Crystal record: MgNiCr2O8 (C2/m)

This crystal was built from CoCrO4 (Cmcm) by replacing Co by Mg, then replacing 50% of the Mg by Ni in an ordered pattern.

How was it computed?
PBEsol: plane-wave DFT (VASP), gave the structure
PBE+U: local-orbital DFT (SIESTA; U = 3 eV on Cr 3d, U = 5 eV on Ni 3d), at the PBEsol geometry
MACE-MPA-0: machine-learned potential, relaxed for itself

Computing times, on virtual CPUs of a shared server
Method | k-points | One run
PBEsol (VASP) | 6×6×4 | not given
PBE+U (SIESTA) | 6×6×4 | 2.8 min on 4 CPUs
MACE-MPA-0 | n/a | under 1 s on 1 CPU
One run is the wall time to compute the 12-atom cell from scratch, at fixed geometry with those k-points, plus any analysis of its bands, orbitals and charges, which differs between methods.

In PBEsol, the conduction edge lies off the points of symmetry and was only roughly located, which at times puts the electron mass 10% or more off. The spins were started parallel, and another order may lie lower.

Where are the atoms?
The crystal is monoclinic (C2/m). Its primitive cell in POSCAR format:
MgNiCr2O8
1.0
0.0092 2.7294 -4.0971
-0.0092 2.7294 4.0971
6.1863 0 -0.0139
O Cr Ni Mg
8 2 1 1
Direct
0.25 0.75 0.0387
0.7653 0.2347 0.5373
0.7809 0.7308 0.7396
0.2692 0.2191 0.7396
0.2191 0.2692 0.2604
0.7308 0.7809 0.2604
0.2347 0.7653 0.4627
0.75 0.25 0.9613
0.3581 0.6419 0.2565
0.6419 0.3581 0.7435
0 0 0.5
0 0 0

What does the calculation predict?
Property | Method and value
Band gap (eV) | PBEsol gives 0.82, PBE+U gives 1.90
Formation energy (eV/atom) | PBEsol gives −1.845
Spin moment per atom (μB) | PBEsol gives 0.17, PBE+U gives 0.17
Volume per atom (Å³) | PBEsol gives 11.53, MACE-MPA-0 gives 12.54
Bulk modulus (GPa) | MACE-MPA-0 gives 64
Harmonic-mean electron mass (m_e) | PBEsol gives 2.356, PBE+U gives 2.056

In PBEsol the valence edge is mainly O p and Ni d; the conduction edge is mainly Ni d and Cr d.

What is known of its stability?
At 0 K, MACE-MPA-0 finds no imaginary vibration in a supercell of 48 atoms.